Computed properties of CaCu3Si2 (P63/mmc)

This crystal was modelled from CaNi3Si2 (P6/mmm) by replacing Ni by Cu, then relaxing it anew from a structure of space group P63/mmc.

We optimised the atoms and lattice with plane-wave r2SCAN in VASP, keeping the symmetry. For comparison we relaxed it with the machine-learned potential SevenNet-0.

Computing times, on virtual CPUs of a shared Intel Xeon server
Method | k-points | One run
r2SCAN (VASP) | 10×10×3 | not given
r2SCAN (GPAW) | 10×10×3 | 11 min on 8 CPUs
SevenNet-0 | n/a | under 1 s on 1 CPU
One run is the wall time to compute the 12-atom cell from scratch, at fixed geometry with those k-points, plus any analysis of its bands, orbitals and charges, which differs between methods.

The density of states is a broadened average over interpolated bands, and can be 20% or more from the value at the Fermi level itself.

Property | Method and value
Formation energy (eV/atom) | r2SCAN gives −0.249, SevenNet-0 gives −0.294
Volume per atom (Å³) | r2SCAN gives 15.74, SevenNet-0 gives 15.72
Density of states within 0.4 eV of E_F (states/eV per atom) | r2SCAN gives 0.32

It has no band gap in r2SCAN, and the states at the Fermi level are mainly Cu d and Si p.

At 0 K, SevenNet-0 finds almost no stiffness against one strain. In r2SCAN another structure, of space group C2/m, lies 49 meV/atom lower.

The crystal is hexagonal (P63/mmc). Its primitive cell in extended XYZ format, in Å:
12
Lattice="4.0084 0 0 -2.0042 3.4714 0 0 0 13.5761" pbc="T T T"
Si 0 2.314 8.196
Si 2.004 1.157 5.38
Si 2.004 1.157 1.408
Si 0 2.314 12.168
Ca 0 0 3.394
Ca 0 0 10.182
Cu 0 0 0
Cu 0 0 6.788
Cu 0 2.314 1.072
Cu 2.004 1.157 12.504
Cu 2.004 1.157 7.86
Cu 0 2.314 5.716